Relaxed structures from a DFT study of interstitial Al in Y2O3 (Ia-3)

They can include metastable forms and reference structures, such as a clean host or a free molecule. Learned potentials proposed many of the starting structures, and made any amorphous part.

A periodic cell (AlO48Y32, charge +3), relaxed in r2SCAN:
81
Lattice="0 0 -10.6087 0 10.6087 0 10.6087 0 0" pbc="T T T"
O 3.848 1.373 -9.591
O 6.762 3.92 -9.596
O 1.464 6.704 -9.572
O 9.082 9.183 -9.551
O 6.729 1.091 -9.173
O 0.979 3.828 -9.245
O 9.175 6.262 -9.158
O 6.302 6.777 -9.232
O 4.278 9.114 -9.24
O 3.877 4.248 -9.127
O 9.991 1.114 -8.982
O 1.334 9.64 -9.018
Y 10.546 7.741 -8.353
Y 5.284 2.693 -8.328
Y 2.301 5.298 -7.963
Y 7.544 5.299 -7.964
Al 0.32 10.601 -7.964
Y 3.219 10.602 -7.964
Y 8.124 10.601 -7.966
Y 10.55 2.853 -7.577
Y 5.286 7.901 -7.603
O 1.334 0.952 -6.909
O 9.988 9.48 -6.946
O 9.175 4.329 -6.774
O 3.88 6.349 -6.801
O 6.729 9.504 -6.757
O 4.277 1.481 -6.689
O 6.303 3.815 -6.7
O 0.978 6.768 -6.685
O 9.076 1.41 -6.382
O 1.466 3.89 -6.358
O 6.763 6.675 -6.332
O 3.849 9.219 -6.339
Y 2.677 2.318 -5.305
Y 7.9 3.014 -5.304
Y 5.256 5.298 -5.303
Y 10.589 5.297 -5.26
Y 2.611 7.632 -5.311
Y 5.294 10.603 -5.268
Y 7.859 8.243 -5.227
Y 10.512 0.107 -5.082
O 6.783 1.365 -4.264
O 3.771 3.911 -4.279
O 9.093 6.68 -4.269
O 1.434 9.272 -4.26
O 1.066 1.55 -3.934
O 9.53 3.792 -3.927
O 4.218 6.801 -3.938
O 6.329 9.078 -3.925
O 3.921 1.036 -3.827
O 6.64 4.265 -3.817
O 1.358 6.35 -3.817
O 9.172 9.542 -3.825
Y 5.269 2.673 -3.009
Y 10.6 7.912 -3.009
Y 2.971 5.297 -2.661
Y 8.258 5.297 -2.662
Y 2.337 10.602 -2.661
Y 7.551 10.603 -2.659
Y 10.6 2.683 -2.31
Y 5.27 7.923 -2.313
O 9.172 1.054 -1.496
O 1.359 4.243 -1.505
O 6.64 6.33 -1.503
O 3.92 9.559 -1.493
O 6.327 1.519 -1.397
O 4.217 3.794 -1.384
O 9.529 6.802 -1.394
O 1.068 9.046 -1.386
O 1.435 1.323 -1.062
O 9.091 3.915 -1.05
O 6.784 9.23 -1.059
O 3.771 6.684 -1.043
Y 10.511 10.489 -0.238
Y 7.856 2.35 -0.094
Y 10.59 5.297 -0.063
Y 5.296 10.599 -0.054
Y 2.612 2.961 -0.009
Y 5.254 5.294 -0.018
Y 7.9 7.585 -0.016
Y 2.677 8.277 -0.014

A periodic cell (AlO48Y32, charge +1), relaxed in r2SCAN:
81
Lattice="0 0 -10.6087 0 10.6087 0 10.6087 0 0" pbc="T T T"
Y 7.858 7.501 -10.597
Y 5.377 10.601 -10.599
Y 2.668 3.051 -10.461
Al 0.987 0.987 -9.627
O 4.025 1.424 -9.629
O 6.827 3.934 -9.584
O 9.774 1.245 -9.454
O 1.489 6.811 -9.544
O 8.972 9.112 -9.538
O 1.16 9.774 -9.369
O 0.987 4.025 -9.19
O 6.287 6.771 -9.215
O 4.209 9.17 -9.21
O 6.811 1.071 -9.124
O 3.921 4.279 -9.078
O 9.232 6.356 -9.111
Y 5.381 2.672 -8.312
Y 10.577 7.973 -8.3
Y 3.051 0.154 -7.947
Y 7.627 5.308 -7.942
Y 2.302 5.382 -7.942
Y 8.343 10.594 -7.947
Y 0.155 2.668 -7.564
Y 5.284 7.98 -7.611
O 9.255 4.265 -6.811
O 3.932 6.377 -6.777
O 6.697 9.585 -6.817
O 4.279 1.535 -6.692
O 6.375 3.836 -6.682
O 1.031 6.829 -6.68
O 9.584 9.128 -6.651
O 1.425 0.987 -6.589
O 9.171 1.405 -6.408
O 6.792 6.703 -6.354
O 1.536 3.922 -6.335
O 3.804 9.255 -6.349
Y 5.285 0.006 -5.332
Y 7.981 3.004 -5.33
Y 0.006 5.282 -5.33
Y 5.312 5.312 -5.301
Y 2.672 7.628 -5.305
Y 7.943 8.294 -5.316
Y 10.599 0.016 -5.239
Y 2.673 2.303 -5.232
O 6.773 1.399 -4.326
O 9.103 6.646 -4.305
O 1.502 9.233 -4.258
O 3.836 3.933 -4.237
O 6.311 9.102 -3.967
O 9.586 3.797 -3.917
O 4.26 6.794 -3.911
O 3.936 1.031 -3.785
O 1.071 1.49 -3.804
O 6.704 4.26 -3.822
O 1.4 6.288 -3.843
O 9.22 9.539 -3.73
Y 0.017 7.858 -3.112
Y 5.309 2.672 -2.988
Y 7.503 0.017 -2.755
Y 8.295 5.298 -2.671
Y 3.004 5.286 -2.633
Y 2.315 10.578 -2.641
Y 10.594 2.667 -2.27
Y 5.299 7.944 -2.319
O 9.114 1.075 -1.64
O 6.646 6.309 -1.512
O 1.076 8.974 -1.502
O 3.964 9.586 -1.485
O 6.358 1.504 -1.383
O 4.264 3.803 -1.361
O 1.405 4.208 -1.445
O 9.538 6.885 -1.394
O 6.885 9.22 -1.076
O 9.129 3.964 -1.029
O 3.798 6.699 -1.028
O 1.246 1.16 -0.84
Y 10.08 10.079 -0.534
Y 7.973 2.315 -0.036
Y 5.281 5.284 0
Y 0.016 5.376 -0.015
Y 2.667 8.344 -0.02

A periodic cell (AlO48Y32, charge -1), relaxed in r2SCAN:
81
Lattice="0 0 -10.6087 0 10.6087 0 10.6087 0 0" pbc="T T T"
Y 2.634 2.979 -10.599
Y 5.239 5.328 -10.603
Y 2.638 8.358 -10.592
O 3.931 1.431 -9.629
O 6.761 3.954 -9.594
O 9.071 9.183 -9.626
O 1.429 6.781 -9.528
O 1.691 10.029 -9.374
O 9.465 1.685 -9.337
O 1.022 3.851 -9.244
O 6.333 6.769 -9.219
O 4.386 9.068 -9.247
O 6.702 1.039 -9.123
O 3.895 4.274 -9.111
O 9.182 6.282 -9.121
Y 5.343 2.678 -8.335
Y 10.467 7.866 -8.161
Y 2.257 5.302 -7.95
Y 7.577 5.285 -7.95
Y 3.427 10.591 -7.933
Y 8.371 10.578 -7.941
Al 0.838 10.384 -7.808
Y 10.544 2.674 -7.657
Y 5.347 7.922 -7.573
O 1.644 1.274 -7.15
O 9.19 4.266 -6.782
O 3.865 6.365 -6.816
O 6.676 9.57 -6.774
O 6.319 3.829 -6.688
O 0.946 6.656 -6.671
O 4.412 1.528 -6.637
O 9.306 8.844 -6.57
O 9.082 1.38 -6.288
O 1.461 3.911 -6.326
O 6.742 6.627 -6.323
O 3.992 9.208 -6.254
Y 2.656 2.292 -5.35
Y 2.517 7.741 -5.446
Y 7.917 3.001 -5.303
Y 5.21 5.302 -5.308
Y 10.586 5.254 -5.265
Y 10.505 10.46 -5.251
Y 5.375 0.007 -5.247
Y 7.841 8.192 -5.202
O 3.75 3.915 -4.268
O 6.809 1.398 -4.209
O 9.078 6.623 -4.203
O 1.443 9.209 -4.151
O 1.006 1.458 -4.027
O 9.502 3.782 -3.914
O 4.218 6.818 -3.946
O 6.308 9.138 -3.858
O 3.899 1.049 -3.806
O 6.613 4.27 -3.812
O 1.347 6.352 -3.827
O 9.193 9.495 -3.758
Y 5.259 2.659 -2.994
Y 10.592 7.91 -2.946
Y 2.96 5.337 -2.678
Y 2.277 0.006 -2.647
Y 8.242 5.28 -2.639
Y 7.601 10.605 -2.632
Y 10.598 2.658 -2.342
Y 5.239 7.955 -2.312
O 9.209 1.075 -1.546
O 1.359 4.28 -1.506
O 6.618 6.34 -1.502
O 3.9 9.582 -1.488
O 6.314 1.487 -1.407
O 4.228 3.827 -1.381
O 9.516 6.775 -1.363
O 0.994 9.11 -1.34
O 1.46 1.418 -1.104
O 9.115 3.941 -1.063
O 6.786 9.21 -1.057
O 3.75 6.702 -1.036
Y 5.352 0.003 -0.03
Y 10.535 0.048 -0.011
Y 7.908 2.359 -0.047
Y 10.598 5.321 -0.009
Y 7.918 7.585 -0.003

A periodic cell (AlO48Y32, atomic moments summing to 0.7 μB), relaxed in r2SCAN:
81
Lattice="0 0 -10.6087 0 10.6087 0 10.6087 0 0" pbc="T T T"
Y 5.346 10.605 -10.596
Y 2.674 3.053 -10.456
Al 0.984 0.984 -9.63
O 4.018 1.441 -9.607
O 6.832 3.937 -9.588
O 1.494 6.797 -9.54
O 8.972 9.129 -9.51
O 9.769 1.297 -9.416
O 1.198 9.77 -9.317
O 1.01 4.018 -9.173
O 6.317 6.802 -9.247
O 4.201 9.173 -9.2
O 6.797 1.075 -9.12
O 3.937 4.297 -9.076
O 9.238 6.36 -9.133
Y 5.383 2.681 -8.308
Y 10.575 7.974 -8.312
Y 7.631 5.327 -7.964
Y 8.341 10.603 -7.953
Y 3.054 0.158 -7.941
Y 2.308 5.384 -7.933
Y 0.159 2.674 -7.562
Y 5.289 7.978 -7.622
O 9.255 4.28 -6.809
O 3.929 6.384 -6.774
O 6.691 9.59 -6.823
O 4.297 1.537 -6.677
O 6.382 3.839 -6.685
O 1.027 6.834 -6.677
O 9.589 9.133 -6.689
O 1.442 1.009 -6.597
O 9.173 1.415 -6.416
O 6.781 6.696 -6.374
O 1.538 3.938 -6.317
O 3.806 9.254 -6.334
Y 5.304 0 -5.311
Y 10.604 0.019 -5.269
Y 7.979 2.992 -5.326
Y -0.001 5.305 -5.312
Y 5.311 5.311 -5.302
Y 2.651 7.633 -5.286
Y 7.941 8.299 -5.345
Y 2.682 2.307 -5.231
O 6.803 1.367 -4.298
O 9.076 6.653 -4.304
O 1.48 9.238 -4.254
O 3.839 3.93 -4.23
O 6.311 9.076 -3.961
O 9.591 3.792 -3.923
O 4.24 6.782 -3.918
O 9.19 9.568 -3.905
O 3.938 1.026 -3.781
O 1.075 1.494 -3.818
O 6.697 4.24 -3.833
O 1.367 6.317 -3.811
Y 10.53 7.926 -3.057
Y 5.327 2.651 -2.983
Y 8.299 5.269 -2.673
Y 7.557 10.53 -2.688
Y 2.993 5.29 -2.635
Y 2.303 10.575 -2.639
Y 10.602 2.661 -2.274
Y 5.27 7.942 -2.315
O 9.129 1.103 -1.64
O 6.653 6.31 -1.538
O 1.104 8.973 -1.485
O 3.926 9.59 -1.48
O 6.361 1.482 -1.377
O 4.28 3.805 -1.361
O 1.415 4.199 -1.443
O 9.568 6.71 -1.424
O 9.134 3.926 -1.024
O 3.793 6.692 -1.023
O 6.711 9.19 -1.046
O 1.296 1.198 -0.844
Y 10.092 10.092 -0.521
Y 7.926 7.557 -0.084
Y 7.974 2.303 -0.039
Y 0.019 5.346 -0.01
Y 5.304 5.303 -0.006
Y 2.661 8.341 -0.011

A periodic cell (AlO48Y32, charge +2, atomic moments summing to 0.5 μB), relaxed in r2SCAN:
81
Lattice="0 0 -10.6087 0 10.6087 0 10.6087 0 0" pbc="T T T"
Y 5.263 5.297 -10.607
Y 2.653 8.276 -10.597
O 3.879 1.384 -9.595
O 6.785 3.932 -9.586
O 1.424 6.715 -9.551
O 9.089 9.173 -9.569
O 0.989 3.823 -9.252
O 9.159 6.191 -9.26
O 6.753 1.078 -9.167
O 6.294 6.793 -9.219
O 4.284 9.116 -9.238
O 3.886 4.246 -9.118
O 1.376 9.689 -9.059
O 9.994 1.128 -9.003
Y 5.32 2.708 -8.324
Y 10.412 7.699 -8.251
Al 0.373 0.03 -8.005
Y 3.247 0.007 -7.967
Y 2.29 5.313 -7.97
Y 8.151 10.567 -7.955
Y 7.582 5.391 -7.906
Y 10.549 2.861 -7.582
Y 5.271 7.903 -7.586
O 10.068 9.556 -6.972
O 1.365 1.002 -6.94
O 9.163 4.299 -6.777
O 3.866 6.342 -6.799
O 6.705 9.524 -6.762
O 4.295 1.496 -6.686
O 6.309 3.831 -6.691
O 1.044 6.774 -6.68
O 9.075 1.416 -6.374
O 1.452 3.907 -6.355
O 6.636 6.664 -6.26
O 3.837 9.227 -6.334
Y 2.672 2.322 -5.316
Y 7.897 3.011 -5.302
Y 5.214 5.274 -5.294
Y 10.535 5.361 -5.308
Y 2.61 7.631 -5.306
Y 7.893 8.164 -5.306
Y 5.308 10.588 -5.261
Y 10.513 0.106 -5.1
O 6.78 1.364 -4.258
O 1.438 9.273 -4.26
O 3.744 3.896 -4.248
O 9.06 6.666 -4.205
O 1.071 1.547 -3.945
O 9.527 3.8 -3.936
O 4.199 6.791 -3.92
O 6.325 9.072 -3.931
O 9.175 9.533 -3.855
O 3.917 1.035 -3.826
O 6.623 4.253 -3.806
O 1.34 6.349 -3.817
Y 5.265 2.662 -2.997
Y 10.59 7.913 -3.015
Y 2.339 10.595 -2.664
Y 7.556 10.58 -2.683
Y 2.961 5.302 -2.649
Y 8.248 5.278 -2.647
Y 10.599 2.679 -2.326
Y 5.267 7.923 -2.317
O 9.176 1.043 -1.507
O 1.369 4.222 -1.515
O 6.631 6.325 -1.497
O 3.92 9.559 -1.484
O 6.338 1.511 -1.392
O 4.225 3.796 -1.372
O 9.531 6.799 -1.407
O 1.069 9.038 -1.396
O 1.444 1.321 -1.07
O 9.106 3.897 -1.058
O 6.787 9.223 -1.065
O 3.763 6.683 -1.024
Y 10.516 10.477 -0.246
Y 7.87 2.351 -0.082
Y 10.606 5.306 -0.075
Y 2.62 2.959 -0.004
Y 7.906 7.566 -0.021
Y 5.311 10.591 -0.05

A periodic cell (AlO48Y32, charge +1), relaxed in r2SCAN:
81
Lattice="0 0 -10.6087 0 10.6087 0 10.6087 0 0" pbc="T T T"
Y 2.631 3.053 -10.6
Y 0.032 5.331 -10.604
Y 5.262 5.267 -10.607
Y 7.925 7.337 -10.578
Al 7.802 10.143 -10.475
O 6.784 3.821 -9.56
O 3.769 1.428 -9.513
O 1.465 6.732 -9.539
O 6.795 0.635 -9.352
O 8.757 9.122 -9.354
O 4.153 9.148 -9.251
O 9.535 1.509 -9.238
O 1.049 3.849 -9.222
O 6.294 6.684 -9.196
O 1.246 9.624 -9.158
O 3.936 4.249 -9.065
O 9.227 6.302 -9.087
Y 5.283 2.664 -8.298
Y 10.56 7.989 -8.285
Y 7.582 5.271 -7.924
Y 2.313 5.359 -7.948
Y 2.942 10.601 -7.937
Y 8.304 0.061 -7.716
Y 0.006 2.696 -7.616
Y 5.311 8.004 -7.645
O 1.379 1.09 -6.813
O 9.226 4.287 -6.798
O 3.94 6.397 -6.807
O 4.284 1.476 -6.696
O 6.323 3.809 -6.684
O 1.043 6.87 -6.704
O 6.672 9.611 -6.71
O 9.573 9.171 -6.641
O 1.498 3.983 -6.36
O 9.159 1.455 -6.268
O 6.804 6.718 -6.349
O 3.815 9.25 -6.349
Y 0.049 0.047 -5.281
Y 2.69 2.365 -5.35
Y 7.964 3.065 -5.277
Y 0.002 5.382 -5.342
Y 5.308 5.352 -5.308
Y 2.662 7.641 -5.304
Y 7.944 8.325 -5.25
Y 5.28 0.004 -5.243
O 6.794 1.431 -4.3
O 3.822 3.972 -4.274
O 9.127 6.738 -4.264
O 1.509 9.261 -4.274
O 1.113 1.565 -3.986
O 9.586 3.927 -3.973
O 4.286 6.846 -3.919
O 3.93 1.093 -3.805
O 6.689 4.306 -3.817
O 1.39 6.374 -3.818
O 6.397 9.168 -3.807
O 9.268 9.602 -3.827
Y 5.309 2.689 -3.018
Y 10.607 7.994 -2.987
Y 2.293 0.047 -2.708
Y 7.757 0.142 -2.709
Y 8.32 5.346 -2.689
Y 3.024 5.352 -2.662
Y 0.136 2.841 -2.445
Y 5.294 7.959 -2.27
O 9.349 1.408 -1.848
O 3.858 9.548 -1.566
O 6.659 6.301 -1.492
O 6.325 1.48 -1.405
O 4.257 3.801 -1.376
O 1.447 4.375 -1.445
O 9.582 6.813 -1.377
O 1.017 9.193 -1.398
O 1.544 1.446 -1.086
O 9.142 4.043 -1.058
O 3.802 6.693 -1.012
O 6.591 9.102 -0.671
Y 5.008 0.086 -0.105
Y 10.606 0.146 -0.133
Y 8.034 2.373 -0.14
Y 2.573 8.312 -0.01

A periodic cell (AlO48Y32, atomic moments summing to 0.6 μB), relaxed in r2SCAN:
81
Lattice="0 0 -10.6087 0 10.6087 0 10.6087 0 0" pbc="T T T"
Y 8.009 7.574 -10.605
Y 2.616 8.322 -10.571
Y 5.273 0.02 -10.532
O 6.736 3.836 -9.652
O 1.51 6.677 -9.575
O 9.133 9.209 -9.589
O 3.754 1.339 -9.539
O 9.559 1.465 -9.267
O 1.046 3.784 -9.275
O 6.364 6.742 -9.323
O 9.291 6.316 -9.191
O 1.379 9.642 -9.211
O 6.672 1.023 -9.086
O 3.908 4.231 -9.132
O 4.261 9.082 -9.116
Y 5.262 2.625 -8.334
Y 0.056 7.986 -8.303
Y 7.755 5.149 -8.121
Y 2.292 5.266 -7.977
Y 8.312 10.572 -7.975
Y 2.933 10.493 -7.862
Y 0.035 2.587 -7.658
Y 5.435 7.848 -7.654
O 1.386 1.047 -6.774
O 9.273 4.144 -6.845
O 3.918 6.345 -6.793
O 0.896 6.623 -6.754
O 6.701 9.559 -6.774
O 4.202 1.49 -6.704
O 6.384 3.71 -6.733
O 7.133 6.523 -6.678
O 9.544 9.081 -6.718
O 9.112 1.329 -6.378
O 1.499 3.888 -6.374
O 4.092 9.109 -5.909
Y 2.36 7.646 -5.453
Y 5.417 0.267 -5.377
Y 5.426 5.261 -5.447
Y 7.993 8.136 -5.407
Y 2.632 2.339 -5.29
Y 8.008 2.967 -5.333
Y 10.576 5.218 -5.326
Y 10.603 10.554 -5.343
Al 5.139 8.081 -4.8
O 3.839 4.038 -4.297
O 9.107 6.611 -4.268
O 6.865 1.42 -4.213
O 1.409 9.215 -4.225
O 1.049 1.464 -3.941
O 9.554 3.76 -3.928
O 6.693 4.265 -3.866
O 1.315 6.319 -3.876
O 3.95 1.126 -3.821
O 4.004 7.188 -3.778
O 6.019 9.271 -3.794
O 9.115 9.485 -3.843
Y 5.305 2.71 -2.984
Y 10.559 7.936 -3.007
Y 8.283 5.278 -2.661
Y 2.962 5.362 -2.689
Y 2.334 10.577 -2.683
Y 7.579 10.593 -2.636
Y 10.606 2.622 -2.33
Y 5.278 7.967 -2.005
O 1.391 4.252 -1.555
O 9.205 1.018 -1.538
O 6.68 6.307 -1.482
O 6.306 1.481 -1.366
O 4.227 3.822 -1.41
O 9.562 6.763 -1.408
O 1.034 9.083 -1.405
O 3.894 9.6 -1.37
O 1.489 1.355 -1.094
O 9.121 3.897 -1.038
O 3.788 6.666 -0.982
O 6.802 9.232 -0.972
Y 10.599 10.589 -0.054
Y 7.951 2.265 -0.026
Y 2.64 2.957 -0.033
Y 0.039 5.298 -0.045
Y 5.287 5.25 -0.003

A periodic cell (AlO96Y64, charge +3), relaxed in r2SCAN:
161
Lattice="-10.6087 -10.6087 0 -10.6087 0 -10.6087 0 -10.6087 -10.6087" pbc="T T T"
O -12.11 -12.032 -20.15
O -14.873 -14.446 -19.836
O -17.308 -16.971 -19.736
Y -13.614 -15.953 -18.567
Y -13.053 -10.609 -18.566
Al -10.248 -10.61 -18.566
Y -15.913 -13.291 -18.232
Y -10.631 -7.749 -18.168
O -11.189 -11.725 -17.557
O -9.242 -9.649 -17.511
O -17.276 -14.876 -17.415
O -14.452 -11.712 -17.368
O -16.926 -19.719 -17.29
O -14.864 -17.418 -17.295
O -19.721 -17.317 -16.956
O -14.408 -14.548 -16.951
O -12.111 -9.187 -16.981
Y -13.245 -18.229 -15.916
Y -21.204 -15.88 -15.876
Y -15.903 -15.924 -15.918
Y -18.542 -13.6 -15.913
Y -7.893 -8.283 -15.902
Y -13.349 -12.977 -15.819
Y -10.677 -10.496 -15.683
O -14.403 -19.839 -14.855
O -17.402 -17.297 -14.882
O -12.098 -14.535 -14.877
O -9.149 -11.934 -14.867
O -14.406 -9.236 -14.878
O -11.648 -17.412 -14.524
O -16.936 -14.432 -14.534
O -14.874 -12.129 -14.532
O -12.024 -11.683 -14.467
O -9.513 -9.051 -14.543
O -11.646 -6.804 -14.54
O -14.527 -16.952 -14.424
O -19.817 -14.872 -14.418
O -9.227 -14.854 -14.421
O -6.662 -9.555 -14.426
Y -15.903 -18.547 -13.614
Y -10.589 -13.275 -13.598
Y -18.205 -15.913 -13.262
Y -12.913 -15.913 -13.261
Y -3.004 -10.624 -13.275
Y -12.917 -5.305 -13.262
Y -13.612 -10.594 -13.248
Y -8.261 -10.603 -13.24
Y -10.589 -18.552 -12.925
Y -15.903 -13.279 -12.909
Y -5.304 -13.273 -12.922
Y -10.591 -7.934 -12.906
O -12.025 -20.143 -12.056
O -9.227 -16.972 -12.102
O -14.528 -14.875 -12.099
O -17.271 -11.663 -12.097
O -6.66 -11.643 -12.1
O -11.961 -9.578 -12.143
O -9.208 -6.346 -12.105
O -11.648 -14.414 -11.999
O -20.122 -12.166 -11.98
O -9.542 -12.104 -11.995
O -14.847 -9.114 -11.998
O -4.265 -9.089 -11.991
O -6.328 -6.786 -11.989
O -11.645 -3.805 -11.983
O -6.793 -14.537 -11.657
O -14.402 -11.988 -11.668
O -9.093 -9.228 -11.659
O -12.085 -6.687 -11.662
O -12.098 -17.292 -11.646
O -17.403 -14.529 -11.641
O -3.797 -11.982 -11.645
Y -2.741 -8.241 -10.705
Y -7.975 -18.247 -10.606
Y -15.904 -15.903 -10.605
Y -10.597 -15.881 -10.625
Y -13.245 -13.598 -10.607
Y -18.502 -12.935 -10.621
Y -7.944 -12.92 -10.605
Y -15.867 -10.601 -10.641
Y -10.59 -10.613 -10.609
Y -5.309 -10.62 -10.622
Y -13.237 -8.304 -10.612
Y -7.933 -7.618 -10.61
Y -10.595 -5.338 -10.647
Y -13.287 -3.028 -10.62
O -9.098 -14.533 -9.565
O -12.083 -11.987 -9.565
O -17.359 -9.231 -9.589
O -6.756 -9.227 -9.561
O -14.418 -6.694 -9.582
O -3.8 -6.67 -9.572
O -9.112 -3.902 -9.567
O -9.612 -17.39 -9.229
O -14.864 -14.408 -9.228
O -16.926 -12.108 -9.233
O -6.311 -12.096 -9.232
O -3.843 -9.506 -9.156
O -11.635 -9.114 -9.243
O -9.542 -6.79 -9.239
O -11.977 -14.87 -9.121
O -9.208 -11.654 -9.118
O -14.522 -9.57 -9.123
O -6.667 -6.342 -9.108
O -12.004 -4.338 -9.144
O -0.58 -9.494 -8.966
O -9.242 -0.961 -9.012
Y -10.631 -2.861 -8.355
Y -10.596 -13.258 -8.293
Y -15.882 -7.936 -8.328
Y -5.304 -7.927 -8.291
Y -8.279 -15.891 -7.97
Y -17.959 -10.609 -7.957
Y -12.902 -10.609 -7.957
Y -7.596 -10.609 -7.957
Y -3.006 -5.266 -7.956
Y -8.279 -5.327 -7.944
Y -10.596 -7.96 -7.62
Y -5.274 -2.674 -7.586
O -14.522 -11.648 -6.791
O -9.208 -9.565 -6.796
O -11.976 -6.348 -6.793
O -1.395 -6.271 -6.771
O -6.699 -4.247 -6.786
O -9.542 -14.428 -6.675
O -11.635 -12.104 -6.671
O -6.31 -9.122 -6.683
O -4.264 -6.772 -6.687
O -9.612 -3.829 -6.685
O -6.756 -11.991 -6.353
O -12.083 -9.231 -6.349
O -9.098 -6.685 -6.348
O -3.809 -3.915 -6.332
O -6.751 -1.378 -6.325
Y -13.238 -12.914 -5.303
Y -15.867 -10.617 -5.273
Y -10.59 -10.605 -5.305
Y -5.309 -10.598 -5.292
Y -7.943 -8.298 -5.308
Y -2.679 -7.581 -5.293
Y -10.597 -5.337 -5.288
Y -5.318 -5.291 -5.293
Y -7.975 -2.971 -5.309
O -9.092 -11.99 -4.255
O -6.793 -6.681 -4.256
O -1.477 -3.922 -4.253
O -9.542 -9.114 -3.919
O -6.368 -3.79 -3.932
O -4.238 -1.495 -3.916
O -11.961 -11.64 -3.771
O -6.66 -9.575 -3.814
O -3.931 -6.34 -3.806
Y -10.592 -13.284 -3.009
Y -5.304 -7.945 -2.991
Y -8.262 -10.616 -2.673
Y -7.614 -5.304 -2.653
O -3.931 -4.269 -1.499
O -6.368 -6.819 -1.373
O -9.149 -9.283 -1.047
Y -10.678 -10.722 -0.231
Y -5.318 -5.318 -0.012

A periodic cell (AlO96Y64, charge +1), relaxed in r2SCAN:
161
Lattice="-10.6087 -10.6087 0 -10.6087 0 -10.6087 0 -10.6087 -10.6087" pbc="T T T"
Al -20.25 -20.25 -20.25
O -12.247 -12.12 -20.148
O -14.914 -14.465 -19.813
O -17.301 -16.943 -19.694
Y -12.888 -10.633 -18.559
Y -13.597 -15.918 -18.532
Y -15.895 -13.249 -18.202
Y -10.459 -7.953 -18.173
O -17.271 -14.849 -17.387
O -14.504 -11.634 -17.403
O -16.942 -19.694 -17.302
O -14.848 -17.386 -17.272
O -11.628 -12.09 -17.284
O -9.175 -9.628 -17.221
O -12.057 -9.212 -17.03
O -19.694 -17.302 -16.943
O -14.401 -14.52 -16.941
Y -13.249 -18.201 -15.895
Y -15.897 -15.897 -15.897
Y -10.596 -15.901 -15.89
Y -18.532 -13.597 -15.919
Y -13.243 -12.91 -15.895
Y -15.889 -10.596 -15.901
Y -10.596 -10.6 -15.86
Y -5.335 -10.609 -15.937
Y -7.94 -8.302 -15.854
O -14.465 -19.813 -14.914
O -12.093 -14.529 -14.855
O -14.389 -9.227 -14.875
O -17.386 -17.271 -14.849
O -9.106 -11.983 -14.828
O -11.634 -17.403 -14.504
O -19.812 -14.914 -14.465
O -16.941 -14.401 -14.52
O -14.855 -12.093 -14.53
O -9.554 -9.102 -14.473
O -11.64 -6.804 -14.537
O -14.52 -16.941 -14.402
O -9.227 -14.875 -14.389
O -11.98 -11.658 -14.395
O -6.67 -9.558 -14.402
Y -15.918 -18.532 -13.597
Y -10.595 -13.251 -13.58
Y -3.12 -10.593 -13.356
Y -13.58 -10.595 -13.251
Y -12.921 -5.32 -13.28
Y -18.201 -15.895 -13.249
Y -12.91 -15.894 -13.244
Y -8.285 -10.598 -13.229
Y -10.633 -18.559 -12.889
Y -5.319 -13.28 -12.921
Y -15.894 -13.243 -12.91
Y -10.588 -7.936 -12.892
O -12.12 -20.147 -12.247
O -9.211 -17.03 -12.057
O -14.529 -14.855 -12.094
O -20.147 -12.247 -12.121
O -17.284 -11.628 -12.091
O -6.637 -11.643 -12.088
O -11.961 -9.544 -12.087
O -9.211 -6.315 -12.084
O -11.658 -14.395 -11.98
O -9.544 -12.086 -11.962
O -14.827 -9.106 -11.983
O -4.283 -9.1 -11.979
O -6.338 -6.77 -11.973
O -11.661 -3.734 -11.991
O -14.394 -11.98 -11.658
O -3.734 -11.99 -11.661
O -12.09 -17.284 -11.628
O -17.403 -14.504 -11.634
O -6.804 -14.537 -11.64
O -9.091 -9.21 -11.619
O -12.088 -6.638 -11.644
Y -15.9 -15.889 -10.597
Y -10.6 -15.86 -10.597
Y -13.25 -13.58 -10.595
Y -18.559 -12.888 -10.634
Y -7.936 -12.891 -10.589
Y -15.86 -10.596 -10.601
Y -10.588 -10.589 -10.589
Y -5.277 -10.61 -10.587
Y -13.229 -8.286 -10.598
Y -2.655 -8.297 -10.642
Y -7.935 -7.593 -10.59
Y -15.937 -5.335 -10.609
Y -10.587 -5.277 -10.61
Y -13.355 -3.12 -10.593
Y -7.953 -18.173 -10.46
O -9.102 -14.473 -9.555
O -17.22 -9.175 -9.628
O -6.755 -9.22 -9.554
O -14.401 -6.67 -9.558
O -3.787 -6.674 -9.576
O -12.086 -11.961 -9.544
O -0.846 -9.382 -9.461
O -9.121 -3.847 -9.536
O -9.461 -0.847 -9.383
O -9.627 -17.221 -9.175
O -14.875 -14.389 -9.227
O -17.03 -12.057 -9.212
O -6.315 -12.084 -9.212
O -11.618 -9.091 -9.21
O -9.554 -6.755 -9.22
O -11.983 -14.827 -9.107
O -9.21 -11.619 -9.091
O -14.473 -9.555 -9.102
O -3.847 -9.536 -9.121
O -6.666 -6.328 -9.096
O -11.979 -4.284 -9.1
Y -10.598 -13.229 -8.286
Y -15.853 -7.94 -8.303
Y -5.281 -7.937 -8.295
Y -10.641 -2.656 -8.297
Y -18.172 -10.459 -7.953
Y -2.979 -5.284 -7.955
Y -8.302 -15.854 -7.941
Y -12.891 -10.588 -7.936
Y -7.592 -10.59 -7.936
Y -8.294 -5.281 -7.938
Y -10.589 -7.935 -7.593
Y -5.328 -2.632 -7.613
O -14.536 -11.64 -6.804
O -9.22 -9.554 -6.756
O -11.972 -6.338 -6.77
O -1.36 -6.343 -6.818
O -6.686 -4.241 -6.782
O -9.557 -14.402 -6.67
O -6.327 -9.095 -6.667
O -4.241 -6.781 -6.687
O -9.576 -3.787 -6.674
O -11.643 -12.088 -6.638
O -6.77 -11.973 -6.339
O -12.083 -9.212 -6.315
O -9.095 -6.666 -6.328
O -3.821 -3.911 -6.349
O -6.817 -1.36 -6.343
Y -10.608 -15.937 -5.336
Y -13.28 -12.921 -5.32
Y -10.61 -10.587 -5.277
Y -7.937 -8.295 -5.281
Y -2.632 -7.612 -5.328
Y -5.303 -5.304 -5.304
Y -7.955 -2.979 -5.285
O -9.099 -11.979 -4.284
O -1.505 -3.956 -4.301
O -6.781 -6.686 -4.242
O -4.3 -1.506 -3.956
O -6.348 -3.821 -3.911
O -6.674 -9.576 -3.787
O -9.535 -9.121 -3.848
O -3.911 -6.349 -3.822
O -11.99 -11.661 -3.735
Y -10.592 -13.355 -3.121
Y -5.284 -7.955 -2.979
Y -8.297 -10.641 -2.656
Y -7.612 -5.328 -2.632
O -3.956 -4.3 -1.506
O -6.343 -6.817 -1.36
O -9.382 -9.461 -0.847
Y -0.554 -0.554 -0.554
